Relaxed structures: TaP

In TaP, every P atom was replaced by N or As. Each began in the structure of TaP, and the atoms and the lattice relaxed within its symmetry.

TaP (I41md), relaxed in r2SCAN+SOC (VASP):
{"group": "I4_1md", "cell": {"a": 3.325, "c": 11.411}, "sites": [["P", "4a", 0, 0, 0.8336], ["Ta", "4a", 0, 0, 0.2504]]}

TaN (I41md), relaxed in PBE (CP2K):
{"group": "I4_1md", "cell": {"a": 2.903, "c": 10.258}, "sites": [["N", "4a", 0, 0, 0.8327], ["Ta", "4a", 0, 0, 0.2513]]}

TaAs (I41md), relaxed in WC (ABINIT):
{"group": "I4_1md", "cell": {"a": 3.434, "c": 11.63}, "sites": [["As", "4a", 0, 0, 0.8331], ["Ta", "4a", 0, 0, 0.2509]]}
